Relaxed structures: BaCu2Se2

Films of BaCu2Se2 with (001) faces were cut to different thicknesses. Each has the bulk's composition, and bare surfaces. The in-plane lattice was held at the bulk's, and all atoms relaxed.

BaCu2Se2 (Pnma), relaxed in PBEsol:
{"group": "Pnma", "cell": {"a": 9.412, "b": 4.144, "c": 10.637}, "sites": [["Ba", "4c", 0.2434, 0.25, 0.8235], ["Cu", "4c", 0.0538, 0.25, 0.1129], ["Cu", "4c", 0.0787, 0.25, 0.5427], ["Se", "4c", 0.0254, 0.75, 0.6689], ["Se", "4c", 0.1581, 0.75, 0.0391]]}

The (001) surface of BaCu2Se2 (Pnma), 5.3 Å film, relaxed in PBEsol:
10
Lattice="9.4124 0 0 0 4.1443 0 0 0 16.7558" pbc="T T F"
Se 9.388 1.036 6.785
Ba 2.197 3.108 7.077
Se 6.055 3.108 7.175
Cu 8.434 3.108 7.572
Cu 4.95 1.036 7.705
Cu 4.463 3.108 9.051
Cu 0.978 1.036 9.184
Se 3.357 1.036 9.58
Ba 7.215 1.036 9.679
Se 0.024 3.108 9.971

The (001) surface of BaCu2Se2 (Pnma), 10.6 Å film, relaxed in PBEsol:
20
Lattice="9.4124 0 0 0 4.1443 0 0 0 22.0743" pbc="T T F"
Se 9.372 1.036 6.626
Ba 2.333 3.108 6.772
Se 6.168 3.108 7.524
Cu 8.553 3.108 7.477
Cu 5.124 1.036 7.724
Cu 0.643 1.036 8.929
Se 3.124 1.036 8.94
Cu 4.428 3.108 9.441
Ba 7.079 1.036 10.131
Se 0.239 3.108 10.265
Se 4.945 3.108 11.809
Ba 2.372 1.036 11.944
Cu 9.134 3.108 12.634
Cu 5.349 1.036 13.145
Se 7.83 1.036 13.134
Cu 0.418 1.036 14.35
Se 1.461 3.108 14.551
Cu 3.847 3.108 14.598
Ba 7.04 3.108 15.302
Se 4.666 1.036 15.449

The (001) surface of BaCu2Se2 (Pnma), 16.0 Å film, relaxed in PBEsol:
30
Lattice="9.4124 0 0 0 4.1443 0 0 0 27.3928" pbc="T T F"
Se 9.299 1.036 6.55
Ba 2.271 3.108 6.711
Se 6.183 3.108 7.648
Cu 8.602 3.108 7.672
Cu 5.125 1.036 7.782
Cu 0.568 1.036 8.836
Se 3.063 1.036 8.897
Cu 4.346 3.108 9.451
Ba 7.045 1.036 10.236
Se 0.175 3.108 10.172
Ba 2.247 1.036 11.869
Se 4.926 3.108 11.866
Cu 8.921 3.108 12.498
Cu 5.428 1.036 13.217
Se 7.92 1.036 13.26
Se 1.493 3.108 14.133
Cu 3.985 3.108 14.176
Cu 0.491 1.036 14.895
Se 4.487 1.036 15.527
Ba 7.166 3.108 15.524
Se 9.237 1.036 17.22
Ba 2.368 3.108 17.157
Cu 5.066 1.036 17.941
Se 6.35 3.108 18.496
Cu 8.844 3.108 18.557
Cu 4.288 3.108 19.611
Cu 0.81 1.036 19.721
Se 3.23 1.036 19.745
Ba 7.142 1.036 20.682
Se 0.114 3.108 20.843

The (001) surface of BaCu2Se2 (Pnma), 21.3 Å film, relaxed in PBEsol:
40
Lattice="9.4124 0 0 0 4.1443 0 0 0 32.7113" pbc="T T F"
Se 9.32 1.036 6.554
Ba 2.295 3.108 6.706
Se 6.21 3.108 7.643
Cu 8.63 3.108 7.681
Cu 5.152 1.036 7.789
Cu 0.59 1.036 8.839
Se 3.082 1.036 8.892
Cu 4.371 3.108 9.438
Ba 7.072 1.036 10.241
Se 0.199 3.108 10.184
Se 4.951 3.108 11.84
Ba 2.263 1.036 11.868
Cu 8.933 3.108 12.509
Cu 5.462 1.036 13.193
Se 7.943 1.036 13.289
Se 1.5 3.108 14.146
Cu 3.992 3.108 14.13
Cu 0.521 1.036 14.928
Se 4.49 1.036 15.458
Ba 7.147 3.108 15.563
Ba 2.441 3.108 17.148
Se 9.196 1.036 17.253
Cu 5.227 1.036 17.783
Se 6.206 3.108 18.565
Cu 8.698 3.108 18.581
Se 3.237 1.036 19.423
Cu 0.755 1.036 19.518
Cu 4.227 3.108 20.202
Ba 6.969 1.036 20.844
Se 0.245 3.108 20.871
Ba 2.366 1.036 22.47
Se 4.905 3.108 22.528
Cu 9.078 3.108 23.273
Se 7.788 1.036 23.819
Cu 5.296 1.036 23.872
Cu 0.446 1.036 24.922
Cu 3.924 3.108 25.031
Se 1.504 3.108 25.068
Ba 7.001 3.108 26.005
Se 4.614 1.036 26.158
